Relaxed structures: Cd4SnSe5

Films of Cd4SnSe5 with (100) faces were cut to different thicknesses. Each has the bulk's composition, and bare surfaces. Indices refer to the conventional cell of the ordered crystal (I4/mmm). On the cubic axes of the simpler crystal in which Cd and Sn aren't told apart, (100) is of the type {110}. The in-plane lattice was held at the bulk's, and all atoms relaxed.

Cd4SnSe5 (I4/mmm), relaxed in PBEsol:
{"group": "I4/mmm", "cell": {"a": 4.029, "c": 28.339}, "sites": [["Cd", "4e", 0, 0, 0.2012], ["Cd", "4e", 0, 0, 0.3976], ["Se", "2b", 0, 0, 0.5], ["Se", "4e", 0, 0, 0.1021], ["Se", "4e", 0, 0, 0.2996], ["Sn", "2a", 0, 0, 0]]}

Cd4SnSe5 (I4/mmm), relaxed in r2SCAN+rVV10:
{"group": "I4/mmm", "cell": {"a": 4.049, "c": 28.506}, "sites": [["Cd", "4e", 0, 0, 0.2012], ["Cd", "4e", 0, 0, 0.3975], ["Se", "2b", 0, 0, 0.5], ["Se", "4e", 0, 0, 0.1023], ["Se", "4e", 0, 0, 0.2994], ["Sn", "2a", 0, 0, 0]]}

The (100) surface of Cd4SnSe5 (I4/mmm), 4.0 Å film, relaxed in r2SCAN:
20
Lattice="28.6535 0 0 0 4.0726 0 0 0 15.0115" pbc="T T F"
Se 11.139 2.036 6.039
Se 17.515 2.036 6.039
Sn 14.327 2.036 6.065
Se 5.727 2.036 6.319
Se 22.926 2.036 6.319
Cd 8.489 2.036 7.029
Cd 20.165 2.036 7.029
Se 0 2.036 7.105
Cd 3.048 2.036 7.391
Cd 25.606 2.036 7.391
Cd 11.279 0 7.62
Cd 17.374 0 7.62
Se 14.327 0 7.907
Cd 5.838 0 7.982
Cd 22.816 0 7.982
Se 8.599 0 8.692
Se 20.054 0 8.692
Sn 0 0 8.947
Se 3.188 0 8.973
Se 25.466 0 8.973

The (100) surface of Cd4SnSe5 (I4/mmm), 4.0 Å film, relaxed in PBEsol:
20
Lattice="28.3399 0 0 0 4.0294 0 0 0 15.0115" pbc="T T F"
Se 11.04 2.015 6.025
Se 17.3 2.015 6.025
Sn 14.17 2.015 6.093
Se 5.648 2.015 6.341
Se 22.692 2.015 6.341
Cd 8.406 2.015 7.014
Cd 19.934 2.015 7.014
Se 0 2.015 7.061
Cd 2.983 2.015 7.394
Cd 25.357 2.015 7.394
Cd 11.187 0 7.618
Cd 17.153 0 7.618
Cd 5.764 0 7.998
Se 14.17 0 7.951
Cd 22.576 0 7.998
Se 8.522 0 8.67
Se 19.818 0 8.67
Sn 0 0 8.919
Se 3.13 0 8.987
Se 25.21 0 8.987

The (100) surface of Cd4SnSe5 (I4/mmm), 4.0 Å film, relaxed in r2SCAN+rVV10:
20
Lattice="28.5079 0 0 0 4.0492 0 0 0 15.0115" pbc="T T F"
Se 11.085 2.025 6.035
Se 17.423 2.025 6.035
Sn 14.254 2.025 6.064
Se 5.695 2.025 6.317
Se 22.812 2.025 6.317
Cd 8.445 2.025 7.018
Cd 20.062 2.025 7.018
Se 0 2.025 7.097
Cd 3.027 2.025 7.38
Cd 25.48 2.025 7.38
Cd 11.227 0 7.632
Cd 17.281 0 7.632
Se 14.254 0 7.915
Cd 5.808 0 7.993
Cd 22.699 0 7.993
Se 8.559 0 8.695
Se 19.949 0 8.695
Sn 0 0 8.948
Se 3.169 0 8.977
Se 25.339 0 8.977

The (100) surface of Cd4SnSe5 (I4/mmm), 6.0 Å film, relaxed in r2SCAN:
30
Lattice="28.6535 0 0 0 4.0726 0 0 0 17.023" pbc="T T F"
Sn 14.327 2.036 6.44
Se 5.721 2.036 6.527
Se 22.933 2.036 6.527
Se 0 2.036 6.561
Cd 3.04 2.036 6.64
Se 11.316 2.036 6.559
Se 17.337 2.036 6.559
Cd 25.613 2.036 6.64
Cd 8.595 2.036 6.684
Cd 20.058 2.036 6.684
Sn 0 0 8.511
Se 2.742 0 8.511
Cd 5.72 0 8.511
Se 8.451 0 8.511
Cd 11.315 0 8.511
Se 14.327 0 8.511
Cd 17.339 0 8.511
Se 20.203 0 8.511
Cd 22.934 0 8.511
Se 25.912 0 8.511
Cd 8.595 2.036 10.339
Cd 20.058 2.036 10.339
Cd 3.04 2.036 10.383
Cd 25.613 2.036 10.383
Se 0 2.036 10.462
Se 5.721 2.036 10.496
Se 11.316 2.036 10.464
Se 17.337 2.036 10.464
Se 22.933 2.036 10.496
Sn 14.327 2.036 10.583

The (100) surface of Cd4SnSe5 (I4/mmm), 6.0 Å film, relaxed in PBEsol:
30
Lattice="28.3399 0 0 0 4.0294 0 0 0 17.023" pbc="T T F"
Se 0 2.015 6.549
Se 5.658 2.015 6.548
Sn 14.17 2.015 6.452
Se 22.682 2.015 6.548
Cd 2.96 2.015 6.643
Se 11.196 2.015 6.581
Se 17.144 2.015 6.581
Cd 25.38 2.015 6.643
Cd 8.479 2.015 6.69
Cd 19.861 2.015 6.69
Sn 0 0 8.511
Se 2.736 0 8.511
Cd 5.646 0 8.511
Se 8.357 0 8.511
Cd 11.192 0 8.511
Se 14.17 0 8.511
Cd 17.148 0 8.511
Se 19.982 0 8.511
Cd 22.694 0 8.511
Se 25.604 0 8.511
Cd 8.479 2.015 10.333
Cd 19.861 2.015 10.333
Cd 2.96 2.015 10.38
Se 11.196 2.015 10.442
Se 17.144 2.015 10.442
Cd 25.38 2.015 10.38
Se 0 2.015 10.474
Se 5.658 2.015 10.475
Se 22.682 2.015 10.475
Sn 14.17 2.015 10.571

The (100) surface of Cd4SnSe5 (I4/mmm), 6.0 Å film, relaxed in r2SCAN+rVV10:
30
Lattice="28.5079 0 0 0 4.0492 0 0 0 17.023" pbc="T T F"
Sn 14.254 2.025 6.437
Se 0 2.025 6.544
Se 5.684 2.025 6.526
Se 22.824 2.025 6.526
Cd 3.002 2.025 6.633
Se 11.252 2.025 6.561
Se 17.256 2.025 6.561
Cd 25.506 2.025 6.633
Cd 8.536 2.025 6.683
Cd 19.972 2.025 6.683
Sn 0 0 8.511
Se 2.741 0 8.511
Cd 5.678 0 8.511
Se 8.402 0 8.511
Cd 11.255 0 8.511
Se 14.254 0 8.511
Cd 17.253 0 8.511
Se 20.105 0 8.511
Cd 22.83 0 8.511
Se 25.767 0 8.511
Cd 8.536 2.025 10.34
Cd 19.972 2.025 10.34
Cd 3.002 2.025 10.39
Cd 25.506 2.025 10.39
Se 0 2.025 10.479
Se 5.684 2.025 10.497
Se 11.252 2.025 10.462
Se 17.256 2.025 10.462
Se 22.824 2.025 10.497
Sn 14.254 2.025 10.585

The (100) surface of Cd4SnSe5 (I4/mmm), 8.0 Å film, relaxed in r2SCAN:
40
Lattice="28.6535 0 0 0 4.0726 0 0 0 19.0344" pbc="T T F"
Sn 14.327 2.036 5.394
Se 4.275 2.036 5.64
Se 24.379 2.036 5.64
Se 11.222 2.036 5.688
Se 17.431 2.036 5.688
Cd 5.569 0 6.584
Cd 23.084 0 6.584
Cd 8.989 2.036 7.082
Cd 19.665 2.036 7.082
Se 14.327 0 7.232
Cd 11.582 0 7.425
Cd 17.072 0 7.425
Se 0 2.036 7.374
Cd 2.763 2.036 7.711
Cd 25.89 2.036 7.711
Se 7.725 0 7.978
Se 20.929 0 7.978
Sn 0 0 9.268
Se 3.063 0 9.482
Se 25.59 0 9.482
Se 11.263 2.036 9.553
Se 17.39 2.036 9.553
Sn 14.327 2.036 9.766
Se 6.602 2.036 11.057
Se 22.051 2.036 11.057
Cd 11.563 0 11.324
Cd 17.09 0 11.324
Cd 2.745 2.036 11.609
Cd 25.909 2.036 11.609
Se 14.327 0 11.66
Se 0 2.036 11.802
Cd 5.338 0 11.952
Cd 23.315 0 11.952
Cd 8.758 2.036 12.45
Cd 19.896 2.036 12.45
Se 3.105 0 13.347
Se 25.549 0 13.347
Se 10.052 0 13.395
Se 18.601 0 13.395
Sn 0 0 13.641

The (100) surface of Cd4SnSe5 (I4/mmm), 8.0 Å film, relaxed in PBEsol:
40
Lattice="28.3399 0 0 0 4.0294 0 0 0 19.0344" pbc="T T F"
Sn 14.17 2.015 5.498
Se 4.284 2.015 5.718
Se 11.105 2.015 5.685
Se 17.235 2.015 5.685
Se 24.056 2.015 5.718
Cd 5.562 0 6.698
Cd 22.778 0 6.698
Cd 8.969 2.015 7.241
Cd 19.371 2.015 7.241
Cd 11.454 0 7.411
Se 14.17 0 7.364
Cd 16.886 0 7.411
Se 0 2.015 7.365
Cd 2.732 2.015 7.74
Cd 25.608 2.015 7.74
Se 7.677 0 8.124
Se 20.663 0 8.124
Sn 0 0 9.283
Se 3.022 0 9.513
Se 25.318 0 9.513
Se 11.148 2.015 9.522
Se 17.192 2.015 9.522
Sn 14.17 2.015 9.752
Se 6.493 2.015 10.911
Se 21.847 2.015 10.911
Cd 11.438 0 11.294
Cd 16.902 0 11.294
Cd 2.716 2.015 11.623
Cd 25.624 2.015 11.623
Se 14.17 0 11.669
Se 0 2.015 11.67
Cd 5.201 0 11.793
Cd 23.139 0 11.793
Cd 8.608 2.015 12.337
Cd 19.732 2.015 12.337
Se 3.065 0 13.349
Se 9.886 0 13.316
Se 18.454 0 13.316
Se 25.275 0 13.349
Sn 0 0 13.537

The (100) surface of Cd4SnSe5 (I4/mmm), 8.0 Å film, relaxed in r2SCAN+rVV10:
40
Lattice="28.5079 0 0 0 4.0492 0 0 0 19.0344" pbc="T T F"
Sn 14.254 2.025 5.432
Se 4.346 2.025 5.72
Se 11.17 2.025 5.692
Se 17.338 2.025 5.692
Se 24.162 2.025 5.72
Cd 5.583 0 6.759
Cd 22.925 0 6.759
Cd 8.983 2.025 7.157
Cd 19.525 2.025 7.157
Se 14.254 0 7.283
Cd 11.52 0 7.439
Cd 16.988 0 7.439
Se 0 2.025 7.352
Cd 2.742 2.025 7.707
Cd 25.766 2.025 7.707
Se 7.757 0 8.117
Se 20.751 0 8.117
Sn 0 0 9.26
Se 3.05 0 9.481
Se 25.458 0 9.481
Se 11.204 2.025 9.554
Se 17.303 2.025 9.554
Sn 14.254 2.025 9.774
Se 6.497 2.025 10.917
Se 22.011 2.025 10.917
Cd 11.512 0 11.328
Cd 16.996 0 11.328
Cd 2.734 2.025 11.596
Cd 25.774 2.025 11.596
Se 14.254 0 11.683
Se 0 2.025 11.751
Cd 5.271 0 11.877
Cd 23.237 0 11.877
Cd 8.671 2.025 12.275
Cd 19.837 2.025 12.275
Se 3.084 0 13.343
Se 9.908 0 13.314
Se 18.6 0 13.314
Se 25.424 0 13.343
Sn 0 0 13.602
